Sc2TaB2 (C2/c)

Sc2TaB2 was derived from Sc2TaC2 (C2/c) by replacing C by B.

Method
The geometry is from r2SCAN (our DFT code, 500 eV cutoff) under symmetry constraints. Values from the hybrid HSE06 (our DFT code), PBEsol (our DFT code) and the machine-learned potential PET-OMat-S follow a separate relaxation.

Computing times, on virtual CPUs of a shared AMD EPYC server
Method | k-points | One run
r2SCAN (our DFT code) | 8×8×7 | 1.7 min on 1 CPU
PBEsol (our DFT code) | 8×8×7 | 64 s on 1 CPU
MS-B86bl (VASP) | 8×8×7 | not given
r2SCAN+D3(BJ)-ATM (our DFT code) | 8×8×7 | 76 s on 2 CPUs
HSE06 (our DFT code) | 8×8×7 | 74 s on 8 CPUs
HSEsol (our DFT code) | 8×8×7 | 75 s on 8 CPUs
PET-OMat-S | n/a | under 1 s on 1 CPU
One run is the wall time to compute the 10-atom cell from scratch, at fixed geometry with those k-points, plus any analysis of its bands, orbitals and charges, which differs between methods.

HSE06 tends to make a metal's bands too wide and its moments too large, so a GGA is often nearer to measurement. The density of states is a broadened average over interpolated bands, and can be 20% or more from the value at the Fermi level itself.

Structure
Monoclinic, C2/c (No. 15), with a = 5.800 Å, b = 10.134 Å, c = 5.841 Å, β = 108.0°
B 8f (0.227, 0.4186, 0.005)
Sc 4e (0, 0.0840, 1/4), 4e (0, 0.2434, 3/4)
Ta 4e (0, 0.4377, 1/4)

Properties
Property | r2SCAN | HSE06 | PBEsol | PET-OMat-S
Formation energy (eV/atom) | −0.270 | −0.272 | −0.197 | −0.198
Volume per atom (Å³) | 16.33 | 16.31 | 15.81 | 16.37
Bulk modulus (GPa) | 102 | n/a | 106 | 99
Density of states within 0.4 eV of E_F (states/eV per atom) | 0.69 | 0.51 | 0.76 | n/a
Shear modulus (GPa) | 57 | n/a | 55 | 60
Debye temperature from elasticity (K) | 404 | n/a | 395 | 414

It has no band gap in r2SCAN, and the states at the Fermi level are mainly Sc d, B p and Ta d. It has none in HSE06 or HSEsol either.

Stability
At 0 K, PBEsol finds no imaginary vibration at the zone centre.